Relaxed structures: Co2FeAl

In Co2FeAl, every Fe atom was replaced by Mo, Ru or Ag. Each began in the structure of Co2FeAl, and the atoms and the lattice relaxed within its symmetry.

Co2MoAl (Fm-3m), spin-polarized, relaxed in PBE (GPAW):
{"group": "Fm-3m", "cell": {"a": 5.895}, "sites": [["Al", "4a", 0, 0, 0], ["Co", "8c", 0.25, 0.25, 0.25], ["Mo", "4b", 0, 0, 0.5]]}

Co2RuAl (Fm-3m), spin-polarized, relaxed in PBE (GPAW):
{"group": "Fm-3m", "cell": {"a": 5.855}, "sites": [["Al", "4a", 0, 0, 0], ["Co", "8c", 0.25, 0.25, 0.25], ["Ru", "4b", 0, 0, 0.5]]}

Co2AgAl (Fm-3m), spin-polarized, unstable to distortion according to a learned potential, relaxed in PBE (GPAW):
{"group": "Fm-3m", "cell": {"a": 5.949}, "sites": [["Ag", "4b", 0, 0, 0.5], ["Al", "4a", 0, 0, 0], ["Co", "8c", 0.25, 0.25, 0.25]]}

Co2RuAl (Fm-3m), held on the lattice of Co2FeAl, spin-polarized, relaxed in PBEsol (VASP):
{"group": "Fm-3m", "cell": {"a": 5.624}, "sites": [["Al", "4a", 0, 0, 0], ["Co", "8c", 0.25, 0.25, 0.25], ["Ru", "4b", 0, 0, 0.5]]}

Co2RuAl (Fm-3m), held on the lattice of Co2FeAl, spin-polarized, relaxed in PBE (GPAW):
{"group": "Fm-3m", "cell": {"a": 5.711}, "sites": [["Al", "4a", 0, 0, 0], ["Co", "8c", 0.25, 0.25, 0.25], ["Ru", "4b", 0, 0, 0.5]]}
